Relaxed structures from a DFT study of interstitial B in MgAl2O4 (Fd-3m)

They can include metastable forms and reference structures, such as a clean host or a free molecule. Learned potentials proposed many of the starting structures, and made any amorphous part.

A periodic cell (Al52BMg26O104, charge -3), relaxed in r2SCAN:
183
Lattice="12.1271 4.0424 0 4.0424 0 12.1271 0 -12.1271 4.0424" pbc="T T T"
Mg 9.099 0.991 0.99
O 1.939 -2.141 1.879
O 10.043 -2.085 1.943
O 4.175 0.098 1.903
O 12.26 0.111 1.888
Al 2.034 -4.051 2.001
Al 6.084 -0.002 2.028
Al 12.144 2.025 1.989
O 3.918 -4.138 2.149
Al 8.128 -2.003 2.074
O 10.236 2.122 2.054
O 6.201 -1.884 2.173
O 7.988 -0.092 2.15
Mg 7.085 -5.027 3.025
Mg 3.053 -1.025 3.006
Mg 11.14 -0.973 3.074
O 6.173 -8.225 3.934
O 12.034 -5.945 3.947
O 2.129 -4.117 3.938
O 6.187 -0.095 3.945
O 12.034 2.139 3.878
Al 8.093 -8.108 4.013
O 3.909 -5.935 3.95
O 10.234 -4.133 3.975
Al 4.034 -4.017 4.042
O 8.017 -1.898 3.994
Al 10.102 2.061 3.976
O 10.01 -7.984 4.114
O 8.188 -6.219 4.095
Al 2.015 -6.041 4.057
Al 10.109 -6.047 4.058
Al 12.131 -4.032 4.087
O 5.917 -3.92 4.118
Al 6.1 -2.022 4.065
Al 8.102 0.018 4.051
O 1.991 0.1 4.12
O 10.003 0.212 4.096
O 8.17 1.95 4.127
O 4.165 -10.228 4.154
O 1.92 -7.966 4.173
O 4.164 -2.108 4.157
O 12.269 -2.111 4.153
Mg 5.008 -7.114 5.005
Mg 5.033 1.005 5.036
Mg 13.176 1.102 5.037
Mg 1.021 -11.103 5.061
Mg 9.182 -3.077 5.297
O 5.956 -10.229 5.941
O 8.183 -8.015 5.899
O 9.979 -6.197 5.923
O 8.202 0.17 5.937
O 9.986 1.993 5.912
Al 10.123 -8.084 6.01
O 1.921 -6.154 5.959
Al 8.018 -6.103 5.99
O 7.836 -4.271 6.006
O 4.149 -3.922 5.952
O 12.247 -3.922 5.974
O 5.96 -2.13 5.955
Al 12.131 -1.958 6.043
O 10.3 -1.639 5.97
Al 2.082 -0.01 6.043
Al 10.16 0.14 6.015
Al 4.043 -10.108 6.054
O 12.045 -8.211 6.127
Al 2 -8.081 6.076
O 6.068 -6.012 6.129
Al 6.047 -4.082 6.051
Al 4.075 -2.022 6.081
O 2.161 -9.995 6.151
O 3.922 -8.202 6.168
O 2.206 -1.917 6.186
O 3.97 -0.11 6.196
O 12.1 0 6.171
Mg 7.042 -9.08 7.045
Mg 7.056 -0.953 7.04
Mg 3.029 -5.032 7.072
Mg 11.02 -5.042 7.195
O 9.787 -3.544 7.26
O 10.221 -8.228 7.862
O 7.861 -6.072 7.854
O 6.183 -4.188 7.939
Al 10.053 -1.922 7.941
O 12.009 -1.859 7.928
O 10.242 -0.025 7.935
O 3.936 -9.995 7.96
O 2.128 -8.189 7.977
Al 6.026 -6.073 8.043
O 3.967 -1.909 8.001
Al 2.03 -10.119 8.075
Al 4.019 -8.085 8.079
Al 12.145 -8.062 8.072
O 12.334 -6.203 8.119
Al 8.29 -4.206 8.075
Al 4.051 0.004 8.109
Al 12.137 0.057 8.053
Al 14.155 2.042 8.079
O 5.902 -8.005 8.187
O 4.122 -6.176 8.193
O 8.177 -1.942 8.195
O 5.944 0.129 8.21
O 14.051 0.138 8.198
O 12.232 1.97 8.172
O 9.975 -5.114 8.88
Mg 8.945 -7.257 8.967
Mg 5.13 -3.051 9.081
Mg 13.11 -3.004 9.079
Mg 9.092 1.034 9.074
O 12.401 -8.096 9.948
O 8.132 -3.812 9.936
O 10.042 -2.187 9.894
O 4.117 -7.975 9.999
O 5.938 -6.189 9.979
O 14.072 -6.187 9.999
Al 8.089 -1.987 10.028
O 4.153 0.122 10.018
O 12.238 0.115 9.978
O 14.038 1.918 9.993
Al 8.043 -10.095 10.097
Al 6.009 -8.105 10.111
Al 4.046 -6.056 10.098
B 10.111 -6.084 10.137
Al 6.067 0.014 10.117
Al 14.157 0.009 10.096
Al 12.114 2.024 10.076
O 6.107 -10.033 10.234
O 7.847 -8.268 10.21
Al 12.134 -6.101 10.163
O 3.949 -4.142 10.193
O 6.167 -1.867 10.211
O 14.264 -1.894 10.209
O 7.99 -0.073 10.229
O 10.215 2.109 10.226
Al 10.133 -4.051 10.332
O 12.105 -4.074 10.315
Mg 11.05 -8.895 11.037
Mg 7.241 -5.134 11.028
Mg 3.004 -9.087 11.142
Mg 11.13 -1.066 11.086
Mg 15.181 3.013 11.112
O 7.942 -9.995 12.023
O 6.124 -8.213 12.035
O 14.291 -8.191 12.035
O 3.948 -5.943 12.008
O 8 -1.895 11.996
O 6.191 -0.101 12.027
O 14.292 -0.09 12
O 12.023 2.108 12.001
Al 6.041 -10.099 12.136
Al 8.064 -8.065 12.133
Al 10.067 -6.03 12.113
Al 4.089 -4.047 12.1
Al 6.099 -2.039 12.097
Al 14.17 -1.996 12.145
Al 8.103 -0.004 12.118
Al 10.118 1.996 12.112
O 12.098 -5.903 12.164
O 6.002 -3.957 12.197
O 10.306 -3.966 12.196
Al 12.179 -4.026 12.191
O 4.191 -2.144 12.209
O 10.022 0.084 12.23
O 4.132 -10.207 12.264
O 9.947 -8.003 12.336
O 14.094 -3.89 12.297
O 12.293 -2.069 12.288
O 8.056 -6.212 12.389
Mg 5.061 -7.051 13.152
Mg 13.174 -7.085 13.189
Mg 9.07 -2.968 13.213
O 5.947 -10.213 14.056
O 8.172 -8.002 14.112
O 9.971 -6.166 14.075
O 12.298 -3.882 14.106
Al 4.045 -10.089 14.172
Al 10.081 -8.084 14.168
Al 8.064 -6.079 14.195
Al 14.181 -4.002 14.203
O 3.957 -8.176 14.294
O 12.014 -8.213 14.259
O 6.143 -5.94 14.304
O 14.283 -5.931 14.289
Mg 7.054 -9.114 15.191

A periodic cell (Al52BMg26O104, charge -2, atomic moments summing to 0.6 μB), relaxed in r2SCAN:
183
Lattice="12.1271 4.0424 0 4.0424 0 12.1271 0 -12.1271 4.0424" pbc="T T T"
Mg 9.096 1.005 0.99
O 1.928 -2.135 1.877
O 10.027 -2.092 1.925
O 4.176 0.103 1.889
O 12.24 0.115 1.884
Al 2.012 -4.041 2.005
Al 6.082 0.001 2.016
Al 12.135 2.028 1.986
O 3.904 -4.132 2.14
Al 8.118 -2.005 2.052
O 7.987 -0.095 2.139
O 10.228 2.134 2.068
O 6.197 -1.887 2.155
Mg 7.086 -5.02 3.03
Mg 3.064 -1.03 2.989
Mg 11.127 -0.977 3.06
O 6.167 -8.21 3.94
O 3.894 -5.929 3.944
O 12.028 -5.941 3.945
O 2.113 -4.117 3.933
O 6.189 -0.091 3.933
O 12.035 2.136 3.875
Al 8.086 -8.092 4.027
O 10.221 -4.134 3.963
Al 4.02 -4.014 4.033
O 8.011 -1.897 3.974
Al 8.101 0.025 4.044
Al 10.11 2.062 3.991
O 4.164 -10.223 4.144
O 10.001 -7.971 4.124
O 8.185 -6.192 4.115
Al 1.997 -6.039 4.059
Al 10.108 -6.044 4.059
Al 12.12 -4.031 4.088
O 5.914 -3.917 4.113
O 4.166 -2.11 4.147
Al 6.092 -2.014 4.05
O 2.021 0.099 4.109
O 10.001 0.198 4.109
O 8.179 1.961 4.125
O 1.904 -7.961 4.173
O 12.242 -2.113 4.161
Mg 5.005 -7.09 5.01
Mg 5.055 1.023 5.035
Mg 13.158 1.093 5.049
Mg 1.022 -11.1 5.056
Mg 9.163 -3.056 5.229
O 5.955 -10.225 5.934
O 8.181 -7.986 5.924
O 9.976 -6.182 5.934
O 4.139 -3.921 5.941
O 5.955 -2.124 5.941
O 8.198 0.179 5.936
O 9.993 1.993 5.922
Al 4.046 -10.101 6.045
Al 10.123 -8.075 6.019
O 1.901 -6.154 5.962
Al 8.026 -6.068 6.004
O 7.837 -4.197 6.038
Al 6.021 -4.063 6.022
O 12.226 -3.928 5.989
O 10.259 -1.692 6.033
Al 2.121 -0.031 6.027
Al 10.146 0.119 6.025
O 2.164 -9.989 6.147
O 12.045 -8.204 6.13
Al 1.992 -8.078 6.077
O 6.079 -5.974 6.12
Al 4.077 -2.021 6.075
Al 12.115 -1.978 6.059
O 3.92 -8.19 6.164
O 2.214 -1.925 6.179
O 3.993 -0.109 6.186
O 12.063 -0.017 6.171
Mg 7.04 -9.08 7.041
Mg 7.047 -0.944 7.028
Mg 3.013 -5.026 7.068
Mg 11.02 -5.086 7.236
O 9.802 -3.622 7.474
O 10.237 -8.213 7.882
O 7.849 -5.975 7.862
O 6.149 -4.143 7.931
O 12.003 -1.863 7.946
O 3.955 -9.984 7.953
O 2.133 -8.192 7.979
Al 6.016 -6.048 8.038
Al 8.106 -4.035 7.989
O 3.961 -1.898 7.993
Al 10.054 -1.943 7.969
O 10.216 -0.044 7.95
Al 2.058 -10.123 8.062
Al 4.026 -8.074 8.072
Al 12.18 -8.082 8.063
O 12.365 -6.223 8.144
Al 4.058 0.012 8.101
Al 12.121 0.059 8.056
Al 14.149 2.048 8.076
O 5.921 -7.973 8.178
O 4.122 -6.162 8.183
O 8.121 -2.011 8.184
O 5.954 0.142 8.203
O 14.035 0.144 8.192
O 12.221 1.982 8.172
Mg 8.958 -7.173 8.882
O 10.038 -5.388 8.98
Mg 5.083 -3.029 9.09
Mg 13.092 -3.031 9.085
Mg 9.088 1.053 9.072
O 12.45 -8.127 9.939
O 8.163 -3.869 9.923
O 10.014 -2.197 9.904
O 4.134 -7.961 9.988
O 5.935 -6.159 9.972
O 14.116 -6.198 9.998
Al 8.079 -2.001 10.045
O 4.16 0.126 10.01
O 12.224 0.128 9.973
O 14.03 1.928 9.988
Al 8.069 -10.062 10.089
Al 6.033 -8.072 10.101
Al 4.031 -6.05 10.091
Al 6.072 0.019 10.108
Al 14.14 0.014 10.093
Al 12.111 2.041 10.078
O 6.141 -9.99 10.217
O 7.903 -8.191 10.196
B 10.222 -6.197 10.207
Al 12.234 -6.17 10.156
O 3.93 -4.14 10.193
O 6.167 -1.88 10.213
O 14.244 -1.9 10.201
O 7.992 -0.085 10.212
O 10.208 2.124 10.228
O 12.04 -4.156 10.272
Al 10.061 -4.089 10.271
Mg 11.057 -8.865 11.029
Mg 3.033 -9.077 11.135
Mg 7.145 -5.079 11.069
Mg 11.114 -1.055 11.072
Mg 15.167 3.029 11.107
O 7.951 -9.966 12.01
O 6.139 -8.185 12.021
O 14.3 -8.186 12.025
O 3.935 -5.94 11.999
O 7.992 -1.906 11.99
O 6.19 -0.099 12.017
O 14.27 -0.094 11.998
O 12.018 2.126 12.007
Al 6.052 -10.081 12.128
Al 8.066 -8.049 12.141
Al 4.059 -4.038 12.101
Al 6.08 -2.025 12.102
Al 14.155 -2 12.131
Al 8.101 -0.001 12.11
Al 10.118 2.005 12.112
Al 10.085 -6.017 12.193
O 12.101 -5.907 12.153
O 10.269 -4.018 12.154
Al 12.16 -4.033 12.162
O 5.973 -3.942 12.201
O 4.172 -2.133 12.205
O 10.017 0.09 12.22
O 4.148 -10.198 12.258
O 9.943 -7.993 12.346
O 14.077 -3.897 12.266
O 12.268 -2.093 12.253
O 8.081 -6.178 12.353
Mg 5.046 -7.05 13.146
Mg 13.18 -7.089 13.185
Mg 9.071 -2.978 13.198
O 5.954 -10.203 14.048
O 8.159 -7.976 14.104
O 9.963 -6.154 14.091
O 12.278 -3.888 14.082
Al 4.047 -10.085 14.168
Al 10.075 -8.081 14.178
Al 8.044 -6.064 14.186
Al 14.167 -4.01 14.182
O 3.945 -8.174 14.286
O 12.007 -8.192 14.267
O 6.13 -5.934 14.294
O 14.28 -5.932 14.284
Mg 7.049 -9.099 15.192

A periodic cell (Al52BMg26O104, atomic moments summing to 0.6 μB), relaxed in r2SCAN:
183
Lattice="12.1271 4.0424 0 4.0424 0 12.1271 0 -12.1271 4.0424" pbc="T T T"
Al 6.086 2.024 0.001
Mg 9.097 1.037 1.017
O 1.911 -2.113 1.933
O 9.998 -2.143 1.905
O 4.176 0.106 1.907
O 12.245 0.132 1.928
Al 2.025 -4.024 2.033
Al 8.085 -2.017 2.01
Al 6.084 -0.003 2.005
Al 12.13 2.038 2.043
O 3.932 -4.137 2.136
O 6.181 -1.909 2.128
O 7.996 -0.108 2.135
O 10.22 2.151 2.148
Mg 7.071 -5.053 3.034
Mg 3.04 -0.994 3.035
Mg 11.104 -0.995 3.001
O 6.176 -8.176 3.941
O 12.023 -5.992 3.873
O 3.948 -5.943 3.918
O 2.124 -4.154 3.938
O 10.224 -4.154 3.895
O 7.977 -1.914 3.923
O 6.189 -0.114 3.93
Al 2.047 -6.074 4.01
Al 12.161 -4.088 3.95
Al 4.037 -4.039 4.042
Al 6.063 -2.022 4.036
Al 8.096 -0.003 4.044
O 12.023 2.139 3.957
O 4.179 -10.222 4.15
O 1.953 -7.974 4.08
Al 8.084 -8.049 4.073
Al 10.119 -6.049 4.051
O 4.149 -2.129 4.149
O 12.237 -2.141 4.072
Al 10.115 2.03 4.052
O 10.001 -7.946 4.177
O 8.204 -6.147 4.17
O 5.95 -3.932 4.152
O 1.921 0.12 4.166
O 10.015 0.113 4.162
O 8.207 1.913 4.16
Mg 5.051 -7.063 5.05
Mg 9.072 -3.068 5.023
Mg 5.072 1.002 5.049
Mg 1.004 -11.096 5.058
Mg 13.125 0.988 5.083
O 12.267 -4.059 5.758
O 1.925 -6.203 5.895
O 5.939 -2.136 5.944
Al 12.079 -2.088 5.901
O 5.978 -10.221 5.95
Al 2.029 -8.103 6.022
O 8.206 -7.943 5.981
O 10.02 -6.127 5.983
O 4.131 -3.94 5.955
O 8.198 0.118 5.961
O 10.011 1.901 5.973
Al 4.067 -10.113 6.059
Al 10.118 -8.049 6.087
Al 8.098 -6.041 6.081
Al 6.043 -4.047 6.062
Al 4.032 -2.026 6.055
Al 10.112 -0.002 6.071
Al 8.094 2.022 6.068
O 2.159 -10.009 6.166
O 3.954 -8.206 6.157
O 12.025 -8.179 6.193
O 6.17 -5.952 6.177
O 7.952 -4.142 6.186
O 2.124 -1.909 6.179
O 10.125 -1.897 6.155
O 12.02 -0.162 6.244
O 3.937 -0.108 6.166
Mg 7.039 -0.996 7.041
Mg 7.088 -9.093 7.075
Mg 2.994 -5.071 7.08
Mg 11.188 -4.938 7.11
B 12.144 -2.578 7.864
O 3.965 -10.016 7.967
O 2.209 -8.227 7.967
O 10.222 -8.187 7.997
O 7.954 -5.948 7.986
O 6.14 -4.158 7.977
O 3.94 -1.908 7.963
O 10.226 -0.148 8.01
Al 2.043 -10.114 8.076
Al 4.072 -8.096 8.07
Al 12.132 -8.068 8.096
Al 6.049 -6.066 8.083
Al 8.026 -4.053 8.102
Al 9.903 -2 8.08
Al 4.057 -0.011 8.078
Al 14.164 2.043 8.095
O 5.96 -7.979 8.203
O 4.15 -6.173 8.202
O 12.248 -6.163 8.206
O 9.923 -3.902 8.204
O 8.086 -2.126 8.206
O 5.961 0.107 8.194
Al 12.134 0.077 8.181
O 14.037 0.132 8.229
O 12.244 1.952 8.211
O 12.127 -1.723 8.863
Mg 9.085 -7.064 9.094
Mg 5.049 -3.015 9.1
Mg 9.104 1.02 9.122
Mg 13.429 -3.317 9.439
O 4.141 -7.972 10.006
O 12.245 -7.962 10.007
O 5.958 -6.18 10.005
O 14.042 -6.137 10.005
O 8.145 -3.941 10.006
O 9.888 -2.131 10.013
O 4.16 0.101 9.983
O 14.084 1.973 9.999
Al 2.027 -12.117 10.109
Al 6.069 -8.09 10.112
Al 12.106 -6.07 10.12
Al 4.074 -6.038 10.131
Al 10.066 -4.035 10.124
Al 8.03 -2.028 10.143
Al 6.064 0.007 10.115
Al 14.169 0.049 10.148
O 12.272 0.276 10.113
Al 12.16 2.096 10.15
O 6.18 -10 10.22
O 7.982 -8.199 10.219
O 10.193 -5.951 10.221
O 3.956 -4.124 10.242
O 6.15 -1.899 10.24
O 7.966 -0.106 10.221
O 10.228 2.16 10.223
O 11.973 -4.19 10.285
O 14.335 -1.874 10.28
Mg 11.159 -1.036 11.024
Mg 11.117 -9.077 11.12
Mg 7.054 -5.055 11.143
Mg 15.179 3.069 11.148
Mg 3.078 -9.127 11.155
O 7.99 -10 12.022
O 6.181 -8.203 12.016
O 14.269 -8.178 12.009
O 11.997 -5.969 12.038
O 10.185 -4.153 12.036
O 7.953 -1.901 12.039
O 6.175 -0.09 12.028
Al 6.082 -10.115 12.131
Al 8.092 -8.085 12.13
Al 10.095 -6.063 12.133
O 3.968 -5.932 12.054
O 14.284 -0.083 12.055
Al 8.102 0.002 12.127
O 12.032 2.192 12.056
O 4.176 -10.239 12.236
O 9.997 -7.97 12.242
O 8.19 -6.175 12.239
Al 4.06 -4.021 12.151
Al 12.098 -4.049 12.152
O 14.035 -3.93 12.2
O 12.242 -2.129 12.23
Al 6.054 -1.995 12.154
Al 14.172 -1.997 12.153
O 10.027 0.099 12.215
O 5.959 -3.908 12.256
O 4.154 -2.107 12.264
Mg 5.08 -7.075 13.142
Mg 13.139 -7.075 13.133
Mg 9.085 -3.013 13.144
O 5.964 -10.22 14.03
O 8.2 -7.969 14.034
O 9.992 -6.165 14.041
O 12.236 -3.934 14.034
Al 4.042 -10.132 14.125
Al 8.09 -6.052 14.145
Al 14.146 -4.056 14.127
O 3.934 -8.216 14.206
Al 10.105 -8.068 14.16
O 14.255 -5.957 14.237
O 6.187 -5.937 14.244
O 12.022 -8.157 14.28
Mg 7.109 -9.119 15.14

A periodic cell (Al52BMg26O104, charge +2, atomic moments summing to 0.6 μB), relaxed in r2SCAN:
183
Lattice="12.1271 4.0424 0 4.0424 0 12.1271 0 -12.1271 4.0424" pbc="T T T"
Mg 9.096 1.009 1.017
O 1.927 -2.151 1.928
O 9.983 -2.133 1.918
O 4.152 0.076 1.91
O 12.25 0.094 1.929
Al 2.022 -4.037 2.024
Al 8.075 -2.021 2.019
Al 6.072 -0.014 2.018
Al 12.128 2.017 2.034
O 6.163 -1.922 2.137
O 7.964 -0.105 2.132
O 10.218 2.126 2.138
O 3.952 -4.248 2.215
Mg 7.075 -5.042 3.024
Mg 3.02 -1.015 3.039
Mg 11.074 -0.991 3.023
O 6.216 -8.255 3.873
Al 1.872 -6.071 3.929
O 11.997 -5.95 3.947
O 2.122 -4.196 3.942
O 10.187 -4.154 3.938
O 7.959 -1.905 3.927
O 6.157 -0.093 3.92
O 12.026 2.134 3.939
Al 8.122 -8.113 4.022
Al 10.085 -6.072 4.04
Al 12.063 -4.06 4.027
Al 6.061 -2.01 4.043
Al 8.074 0.007 4.046
Al 10.106 2.026 4.048
Al 4.027 -3.996 4.101
O 4.148 -2.121 4.146
O 1.93 0.137 4.144
O 4.142 -10.21 4.164
O 1.833 -7.976 4.153
O 10.001 -7.981 4.158
O 8.167 -6.186 4.159
O 5.928 -3.962 4.175
O 12.187 -2.12 4.177
O 9.986 0.116 4.162
O 8.193 1.913 4.154
O 3.822 -6.086 4.268
Mg 0.99 -11.141 5.033
Mg 5.411 -7.092 5.034
Mg 9.067 -3.022 5.048
Mg 5.04 1.049 5.026
Mg 13.139 1.015 5.064
B 3.436 -6.464 5.665
O 5.922 -10.184 5.945
O 8.173 -7.975 5.948
O 2.019 -6.2 5.925
O 5.967 -2.105 5.944
Al 4.038 -10.224 6.033
O 3.819 -7.857 6.044
O 9.992 -6.179 5.953
O 12.185 -3.907 5.965
O 4.155 -3.848 5.976
O 8.184 0.119 5.954
O 9.997 1.917 5.956
O 2.152 -10 6.139
Al 1.87 -8.199 6.057
Al 10.104 -8.094 6.069
Al 8.113 -6.045 6.091
Al 6.081 -4.006 6.089
Al 4.053 -1.969 6.072
Al 12.007 -2.012 6.072
Al 10.085 0.019 6.069
Al 8.077 2.02 6.059
O 12.022 -8.199 6.179
O 6.228 -5.909 6.221
O 7.986 -4.132 6.194
O 2.135 -1.893 6.169
O 10.169 -1.901 6.178
O 3.937 -0.078 6.166
O 12.023 -0.132 6.165
Mg 7.077 -9.104 7.09
Mg 11.074 -5.058 7.098
Mg 7.073 -0.995 7.083
Mg 3.147 -4.899 7.226
O 3.948 -9.909 7.88
O 2.117 -8.184 7.932
O 10.217 -8.19 7.974
O 7.989 -5.938 8.002
O 6.165 -4.133 7.998
O 3.932 -1.894 7.98
O 12.023 -1.916 7.95
O 10.22 -0.108 7.972
Al 2.018 -10.1 8.094
Al 12.128 -8.079 8.083
Al 4.022 -8.026 8.135
Al 6.08 -6.042 8.121
Al 8.086 -4.025 8.102
Al 10.087 -2.009 8.103
Al 4.043 0.015 8.094
Al 12.123 0.007 8.088
Al 14.143 2.048 8.09
O 5.923 -7.955 8.164
O 12.249 -6.158 8.177
O 9.993 -3.913 8.205
O 8.186 -2.116 8.21
O 5.951 0.117 8.206
O 14.021 0.136 8.215
O 12.236 1.916 8.185
O 4.152 -6.152 8.277
Mg 9.101 -7.076 9.104
Mg 5.056 -2.999 9.12
Mg 13.134 -3.019 9.103
Mg 9.087 1.001 9.086
O 4.142 -7.983 10.011
O 12.246 -7.957 9.986
O 5.96 -6.188 10.018
O 14.053 -6.153 9.981
O 8.197 -3.922 10.004
O 9.998 -2.124 10.003
O 4.151 0.113 10.01
O 12.234 0.106 9.995
O 14.038 1.918 10.001
Al 2.024 -12.113 10.108
Al 6.06 -8.089 10.109
Al 12.13 -6.051 10.101
Al 10.105 -4.034 10.113
Al 8.085 -2.021 10.117
Al 6.063 0.004 10.115
Al 14.143 0.011 10.129
Al 12.131 2.012 10.094
O 6.162 -9.988 10.208
O 7.968 -8.201 10.203
Al 4.045 -6.054 10.15
O 10.225 -5.948 10.207
O 3.937 -4.141 10.23
O 12.017 -4.145 10.218
O 6.178 -1.906 10.237
O 14.258 -1.904 10.227
O 7.977 -0.109 10.227
O 10.215 2.113 10.197
Mg 3.023 -9.096 11.14
Mg 11.126 -9.087 11.106
Mg 7.072 -5.042 11.098
Mg 11.117 -1.008 11.121
Mg 15.167 3.021 11.125
O 7.97 -9.998 12.013
O 6.179 -8.199 12.018
O 14.262 -8.176 12.012
O 3.931 -5.951 12.035
O 12.019 -5.951 12.018
O 10.207 -4.163 12.028
O 7.98 -1.929 12.035
O 6.183 -0.115 12.032
O 14.261 -0.108 12.033
O 12.026 2.11 12.007
Al 6.059 -10.108 12.132
Al 8.086 -8.105 12.102
Al 10.122 -6.067 12.107
Al 4.042 -4.042 12.14
Al 12.122 -4.036 12.127
Al 6.07 -2.025 12.136
Al 14.136 -2.017 12.136
Al 8.087 -0.025 12.115
Al 10.118 1.992 12.104
O 9.994 -7.972 12.229
O 8.199 -6.178 12.197
O 14.032 -3.927 12.242
O 12.229 -2.128 12.242
O 9.991 0.109 12.244
O 4.151 -10.207 12.251
O 5.972 -3.946 12.262
O 4.164 -2.138 12.257
Mg 5.037 -7.101 13.119
Mg 13.142 -7.07 13.136
Mg 9.084 -3.062 13.168
O 8.185 -7.967 14.039
Al 8.084 -6.096 14.025
O 12.226 -3.931 14.036
O 5.948 -10.21 14.053
Al 10.12 -8.111 14.117
O 9.966 -6.187 14.066
Al 14.128 -4.043 14.144
Al 4.035 -10.109 14.155
O 12.028 -8.204 14.241
O 3.914 -8.186 14.267
O 6.198 -5.99 14.253
O 14.25 -5.951 14.266
Mg 7.06 -9.086 15.169

A periodic cell (Al24BMg12O48, charge +3), relaxed in r2SCAN:
85
Lattice="-8.0847 -4.0424 4.0424 -4.0424 4.0424 8.0847 -4.0424 8.0847 -4.0424" pbc="T T T"
Al -4.073 6.111 -2.05
O -5.946 6.193 -1.959
O -10.024 3.973 -0.154
Al -6.074 6.044 -0.055
O -4.137 6.171 -0.134
O -5.933 7.959 -0.104
Al -8.087 4.072 -0.036
O -3.88 1.957 0.084
Al -2.018 2.03 0.138
O -6.188 4.143 0.069
O -7.983 5.962 0.064
Mg -7.048 1.075 0.948
Mg -7.077 9.094 0.978
Mg -11.078 5.063 1.059
O -6.217 5.903 1.844
O -8.289 -0.176 1.912
O -3.916 0.138 1.883
O -10.209 1.949 1.892
O -7.998 4.152 1.871
Al -2.024 0.014 2.035
O -2.135 1.936 1.969
Al -4.057 2.032 2.024
Al -6.095 4.029 1.987
Al -8.099 6.061 1.985
Al -10.089 8.101 2.029
O -5.959 2.131 2.12
O -12.241 3.942 2.097
O -4.177 3.962 2.149
O -9.983 6.212 2.12
O -8.155 7.977 2.137
Al -10.258 0.187 2.249
Mg -5.077 7.103 2.644
Mg -5.025 -0.972 3.015
Mg -9.075 3.069 3.032
O -4.172 2.119 3.927
O -5.974 3.925 3.922
O -8.185 6.188 3.919
O -9.988 7.999 3.926
O -8.21 -1.874 3.992
O -9.974 -0.112 3.988
Al -6.084 2.014 4.027
Al -4.103 3.981 4.037
Al -12.099 4.072 3.994
Al -10.108 6.08 4.023
Al -8.136 8.051 4.032
O -6.215 0.097 4.127
O -8.003 1.882 4.133
O -10.198 4.179 4.12
O -12.013 5.981 4.119
O -7.881 9.92 4.119
Al -8.078 0.019 4.18
O -5.946 7.993 4.215
Mg -7.106 5.033 5.012
Mg -11.118 9.104 5.04
Mg -11.133 1.042 5.097
O -6.174 1.912 5.933
O -3.946 4.139 5.947
O -11.96 4.211 5.892
O -10.2 5.982 5.927
O -7.974 8.207 5.941
O -7.98 0.134 6.007
Al -10.08 4.081 6.035
Al -12.101 6.092 6.023
O -5.844 6.281 5.951
Al -14.121 8.062 6.022
Al -8.077 2.047 6.078
O -12.256 7.987 6.125
O -10.014 2.166 6.197
O -8.179 3.945 6.167
O -14.032 6.159 6.153
Mg -9.124 -0.955 7.13
Mg -5.045 2.975 7.093
Mg -9.107 7.075 7.064
O -12.253 6.2 7.944
O -8.177 2.164 7.979
O -9.974 3.97 7.968
Al -10.049 2.098 8.084
Al -8.058 4.074 8.068
Al -14.112 6.149 8.061
O -10.322 0.219 8.169
O -6.129 4.207 8.164
O -12.233 2.162 8.25
B -13.125 3.057 8.979
O -10.216 1.933 9.985
Al -11.975 1.86 10.342

A periodic cell (Al24BMg12O48, charge +3), relaxed in r2SCAN:
85
Lattice="-8.0847 -4.0424 4.0424 -4.0424 4.0424 8.0847 -4.0424 8.0847 -4.0424" pbc="T T T"
Al -4.045 6.07 -2.022
O -5.992 6.183 -1.874
Al -2.029 2.046 -0.23
O -9.994 3.98 -0.074
O -4.253 6.264 -0.087
O -6.125 8.327 -0.13
O -3.889 1.936 0.034
Al -8.097 4.039 0.023
Al -6.084 5.931 0.019
O -6.151 4.102 0.147
O -7.944 5.965 0.126
Mg -7.095 1.003 1.003
Mg -11.152 5.079 1.001
Mg -7.042 9.034 1.505
Al -1.987 -0.137 1.806
Al -4.184 2.077 1.794
O -3.893 0.16 1.869
O -10.252 1.933 1.925
O -7.952 4.16 1.943
O -6.171 5.971 1.914
Al -8.123 6.046 2.048
O -8.223 -0.094 2.117
O -4.134 3.893 2.127
O -12.305 3.952 2.13
Al -6.073 4.055 2.054
O -10.035 6.161 2.139
O -2.174 1.89 2.186
O -5.943 2.101 2.162
O -8.287 7.915 2.184
Mg -5.027 -0.998 3.031
Mg -9.123 3.059 3.015
Mg -5.046 7.091 3.051
B -2.699 1.363 3.369
O -8.253 -1.909 3.911
O -10.04 -0.129 3.911
O -3.79 1.983 3.941
O -5.852 3.84 3.948
O -10.044 7.974 3.942
Al -8.115 0 4.016
Al -6.199 1.991 4.035
Al -12.086 4.103 4.036
Al -3.975 4.119 4.03
Al -10.116 6.071 4.048
O -8.219 6.164 3.954
O -6.177 0.123 4.12
O -8.028 1.919 4.122
O -10.237 4.156 4.143
Al -8.142 8.076 4.081
O -6.217 8.249 4.094
O -8.014 10.025 4.14
O -12.03 5.974 4.156
Mg -11.136 1.051 5.029
Mg -7.063 5.014 4.984
Mg -11.137 9.099 5.051
O -7.978 0.141 5.902
O -6.156 1.912 5.905
O -12.07 4.182 5.932
O -3.905 4.165 5.918
Al -8.101 2.038 6.033
Al -10.121 4.053 6.045
O -10.237 5.945 5.952
Al -6.076 8.116 6.008
O -7.995 8.227 5.96
Al -6.097 -0.013 6.054
O -8.189 3.938 6.136
Al -12.116 6.098 6.093
O -5.951 6.194 6.05
O -10.004 2.15 6.163
O -13.998 6.267 6.223
O -12.216 8.009 6.204
Mg -5.048 3.051 7.007
Mg -9.121 7.077 7.012
Mg -8.962 -0.861 7.134
O -8.171 2.159 7.952
O -9.981 3.966 7.96
Al -8.101 4.044 8.002
O -12.242 6.194 8.011
Al -10.088 2.057 8.074
O -6.162 4.216 8.124
Al -14.151 6.126 8.12
O -10.182 0.153 8.196
O -11.993 1.94 8.168
O -10.207 1.953 9.989
Al -10.078 0.059 10.133
Al -12.104 2.049 10.065
